HfRu2IrO8 (Pmmm)

The starting structure is that of RuO2 (P4_2/mnm), with 1/4 of the Ru replaced by Ir and 1/4 of the Ru replaced by Hf in one ordered arrangement.

How was it computed?
Quantum ESPRESSO relaxed the cell in PBE, with GBRV 1.5 ultrasoft PBE pseudopotentials, cutoffs of 45 Ry for the orbitals and 360 Ry for the density, and Gaussian smearing of 0.1 eV. That geometry also served for r2SCAN (VASP). A copy was also relaxed with the machine-learned potential MACE-MPA-0.

Computing times, on virtual CPUs of a shared server
Method | k-points | One run
PBE (Quantum ESPRESSO) | 10×5×5 | 2.8 min on 8 CPUs
r2SCAN (VASP) | 10×5×5 | not given
MACE-MPA-0 | n/a | under 1 s on 1 CPU
One run is the wall time to compute the 12-atom cell from scratch, at fixed geometry with those k-points, plus any analysis of its bands, orbitals and charges, which differs between methods.

The density of states is a broadened average over interpolated bands, and can be 20% or more from the value at the Fermi level itself.

Where are the atoms?
Orthorhombic, Pmmm (No. 47), with a = 3.170 Å, b = 6.537 Å, c = 6.556 Å
O 2t (1/2, 1/2, 0.302), 2m (0, 0.307, 0), 2s (1/2, 0, 0.194), 2n (0, 0.182, 1/2)
Ru 1a (0, 0, 0), 1d (1/2, 0, 1/2)
Hf 1g (0, 1/2, 1/2)
Ir 1f (1/2, 1/2, 0)

What is known of its stability?
At 0 K, MACE-MPA-0 finds it unstable, with imaginary vibration in a supercell of 24 atoms (down to 27i cm⁻¹).

What does the calculation predict?
Formation energy (eV/atom): PBE gives −1.505, MACE-MPA-0 gives −1.637
Volume per atom (Å³): PBE gives 11.32, MACE-MPA-0 gives 11.54
Bulk modulus (GPa): MACE-MPA-0 gives 220
Density of states within 0.4 eV of E_F (states/eV per atom): PBE gives 0.57, r2SCAN gives 0.52

It has no band gap in PBE, and the states at the Fermi level are mainly Ru d and O p.